Relaxed structures: VSSe

Sheets with different numbers of (0001) layers were taken from layered VSSe, stacked as in the bulk. Each sheet stands free in vacuum, and its atoms and in-plane lattice relaxed.

VSSe (P3m1), relaxed in PBE+D3(BJ) (GPAW):
{"group": "P3m1", "cell": {"a": 3.216, "c": 17.528}, "sites": [["S", "1a", 0, 0, 0.5776], ["S", "1a", 0, 0, 0.9085], ["S", "1c", "2/3", "1/3", 0.429], ["Se", "1a", 0, 0, 0.2549], ["Se", "1c", "2/3", "1/3", 0.0826], ["Se", "1c", "2/3", "1/3", 0.7517], ["V", "1b", "1/3", "2/3", 0.3487], ["V", "1b", "1/3", "2/3", 0.6583], ["V", "1b", "1/3", "2/3", 0.9888]]}

A sheet of VSSe (P3m1), 2 layers, relaxed in PBE+D3(BJ) (GPAW):
6
Lattice="3.2078 0 0 -1.6039 2.7781 0 0 0 21.7029" pbc="T T F"
Se 1.604 0.926 6.463
V 0 0 8.119
S 0 1.852 9.532
S 1.604 0.926 12.174
V 0 0 13.587
Se 0 1.852 15.243

A sheet of VSSe (P3m1), 3 layers, relaxed in PBE+D3(BJ) (GPAW):
9
Lattice="3.2117 0 0 -1.6059 2.7814 0 0 0 27.5056" pbc="T T F"
Se 1.606 0.927 6.465
V 0 0 8.119
S 0 1.854 9.53
S 1.606 0.927 12.158
V 0 0 13.575
Se 0 1.854 15.214
S 1.606 0.927 17.973
V 0 0 19.379
Se 0 1.854 21.035
